Relaxed structures: LiNbO3

The amount of Zn in LiNbO3 was varied, by putting it in place of one Nb atom in cells of 40 and 20 atoms. In each cell the atoms and the lattice relaxed.

Zn substituting for Nb in LiNbO3 (R-3), 12.5% Zn, spin-polarized, relaxed in r2SCAN:
{"group": "R3", "cell": {"a": 10.424, "c": 14.101}, "sites": [["Li", "3a", 0, 0, 0.1451], ["Li", "3a", 0, 0, 0.8494], ["Li", "9b", 0.164, 0.8266, 0.1932], ["Li", "9b", 0.1669, 0.8275, 0.4707], ["Nb", "3a", 0, 0, 0.3599], ["Nb", "9b", 0.0004, 0.4984, 0.3552], ["Nb", "9b", 0.1659, 0.8321, 0.9775], ["O", "9b", 0.0077, 0.8189, 0.077], ["O", "9b", 0.0096, 0.3183, 0.0794], ["O", "9b", 0.0123, 0.8526, 0.7429], ["O", "9b", 0.016, 0.1766, 0.5912], ["O", "9b", 0.0247, 0.6749, 0.5866], ["O", "9b", 0.1484, 0.473, 0.5867], ["O", "9b", 0.1572, 0.0146, 0.2576], ["O", "9b", 0.1753, 0.1554, 0.4126], ["Zn", "3a", 0, 0, 0.6534]]}

Zn substituting for Nb in LiNbO3 (R-3), 12.5% Zn, spin-polarized, relaxed in PBEsol:
{"group": "R3", "cell": {"a": 10.359, "c": 14.138}, "sites": [["Li", "3a", 0, 0, 0.1434], ["Li", "3a", 0, 0, 0.85], ["Li", "9b", 0.0002, 0.4988, 0.1413], ["Li", "9b", 0.1672, 0.8256, 0.1918], ["Nb", "3a", 0, 0, 0.3577], ["Nb", "9b", 0.0005, 0.4992, 0.6441], ["Nb", "9b", 0.0051, 0.5041, 0.3547], ["O", "9b", 0.0076, 0.3178, 0.0781], ["O", "9b", 0.0078, 0.8496, 0.7465], ["O", "9b", 0.0084, 0.82, 0.0757], ["O", "9b", 0.0211, 0.1773, 0.5901], ["O", "9b", 0.022, 0.6741, 0.5873], ["O", "9b", 0.1494, 0.4716, 0.5864], ["O", "9b", 0.1572, 0.013, 0.2566], ["O", "9b", 0.1763, 0.1533, 0.4121], ["Zn", "3a", 0, 0, 0.6549]]}

Zn substituting for Nb in LiNbO3 (R-3), 12.5% Zn, spin-polarized, relaxed in HSE06:
{"group": "R3", "cell": {"a": 10.407, "c": 14.435}, "sites": [["Li", "3a", 0, 0, 0.143], ["Li", "3a", 0, 0, 0.8615], ["Li", "9b", 0.1508, 0.8152, 0.1861], ["Li", "9b", 0.1607, 0.3564, 0.4757], ["Nb", "3a", 0, 0, 0.3556], ["Nb", "9b", 0.0004, 0.5153, 0.3571], ["Nb", "9b", 0.001, 0.4903, 0.6434], ["O", "9b", 0.0106, 0.8425, 0.749], ["O", "9b", 0.0151, 0.1781, 0.5887], ["O", "9b", 0.0156, 0.8247, 0.0777], ["O", "9b", 0.0157, 0.3459, 0.7352], ["O", "9b", 0.0208, 0.6712, 0.5931], ["O", "9b", 0.1562, 0.4803, 0.5878], ["O", "9b", 0.1592, 0.0142, 0.2547], ["O", "9b", 0.1759, 0.1433, 0.4105], ["Zn", "3a", 0, 0, 0.663]]}

Zn substituting for Nb in LiNbO3 (R-3), 25% Zn, spin-polarized, relaxed in r2SCAN:
20
Lattice="-5.1681 0 0 2.584 -4.4757 0 0 2.9838 9.657" pbc="T T T"
Nb -2.584 -1.492 0.502
O 1.63 -2.945 1.162
O -0.848 -1.592 1.162
O -3.366 0.061 1.162
Li 0 0 2.035
Li 0 -2.984 2.667
O -1.892 -3.06 3.723
O 0.88 -1.307 3.723
O -1.572 -0.109 3.723
Nb -2.584 -1.492 4.478
Nb 0 0 5.151
O -1.024 -1.368 5.942
O -3.472 -0.203 5.942
O -0.672 1.571 5.942
Li -2.584 1.492 6.793
Li -2.584 -1.492 7.381
O 0.624 -1.752 8.51
O -1.829 0.336 8.51
O -3.962 1.416 8.51
Zn 0 0 9.549

Zn substituting for Nb in LiNbO3 (R-3), 25% Zn, spin-polarized, relaxed in PBEsol:
20
Lattice="-5.1573 0 0 2.5787 -4.4664 0 0 2.9776 9.5144" pbc="T T T"
Nb -2.579 -1.489 0.414
O 1.606 -2.932 1.124
O -0.842 -1.609 1.124
O -3.343 0.075 1.124
Li 0 0 2.019
Li 0 -2.978 2.641
O -1.897 -3.057 3.647
O 0.88 -1.295 3.647
O -1.562 -0.115 3.647
Nb -2.579 -1.489 4.428
Nb 0 0 5.073
O -1.021 -1.371 5.86
O -3.459 -0.199 5.86
O -0.676 1.57 5.86
Li -2.579 1.489 6.744
Li -2.579 -1.489 7.401
O 0.632 -1.685 8.394
O -1.776 0.295 8.394
O -4.014 1.39 8.394
Zn 0 0 9.349

Zn substituting for Nb in LiNbO3 (R-3), 25% Zn, spin-polarized, relaxed in HSE06:
20
Lattice="-5.1925 0 0 2.5963 -4.4969 0 0 2.9979 9.7243" pbc="T T T"
Nb -2.596 -1.499 0.485
O 1.676 -2.933 1.174
O -0.894 -1.579 1.174
O -3.378 0.015 1.174
Li 0 0 1.966
Li 0 -2.998 2.65
O -1.917 -3.063 3.788
O 0.902 -1.305 3.788
O -1.581 -0.129 3.788
Nb -2.596 -1.499 4.537
Nb 0 0 5.166
O -1.016 -1.364 5.976
O -3.503 -0.198 5.976
O -0.673 1.562 5.976
Li -2.596 1.499 6.664
Li -2.596 -1.499 7.462
O 0.804 -1.7 8.626
O -1.874 0.153 8.626
O -4.123 1.546 8.626
Zn 0 0 9.62
